Relaxed structures: VPdNi4

One point defect at a time was put into VPdNi4: V vacancy; N interstitial. The perfect cell has 24 atoms. Its lattice was held, and the atoms relaxed.

A neutral V vacancy in VPdNi4 (F-43m), 24-atom cell, relaxed in r2SCAN:
{"group": "P-43m", "cell": {"a": 6.526}, "sites": [["Ni", "4e", 0.3749, 0.3749, 0.3749], ["Ni", "12i", 0.126, 0.126, 0.3772], ["Pd", "4e", 0.2525, 0.2525, 0.7475], ["V", "3c", 0, 0.5, 0.5]]}

A neutral V vacancy in VPdNi4 (F-43m), 24-atom cell, relaxed in PBEsol:
{"group": "P-43m", "cell": {"a": 6.506}, "sites": [["Ni", "4e", 0.3749, 0.3749, 0.3749], ["Ni", "12i", 0.126, 0.126, 0.3771], ["Pd", "4e", 0.2528, 0.2528, 0.7472], ["V", "3c", 0, 0.5, 0.5]]}

A neutral N interstitial in VPdNi4 (F-43m), 24-atom cell, relaxed in r2SCAN:
25
Lattice="0 0 6.5258 6.5258 0 0 0 6.5258 0" pbc="T T T"
N 3.889 4.459 0.491
Ni 2.409 0.82 0.668
Ni 0.817 2.486 0.742
Ni 5.715 4.18 0.653
Ni 4.315 6.099 0.913
Pd 4.955 1.789 1.563
Pd 1.594 4.898 1.582
Ni 0.83 0.813 2.334
Ni 2.48 2.408 2.346
Ni 4.044 4.183 2.318
Ni 5.88 5.606 2.489
V 0.065 3.27 3.198
V 3.3 0.074 3.251
Ni 4.137 2.49 3.948
Ni 5.727 0.814 3.964
Ni 2.449 4.062 3.962
Ni 0.975 5.808 4.109
Pd 1.612 1.632 4.744
Pd 4.975 4.9 4.728
Ni 4.056 0.823 5.537
Ni 5.738 2.407 5.614
Ni 0.829 4.061 5.582
Ni 2.626 5.524 5.76
V 3.141 3 6.276
V 0.122 0.073 6.434
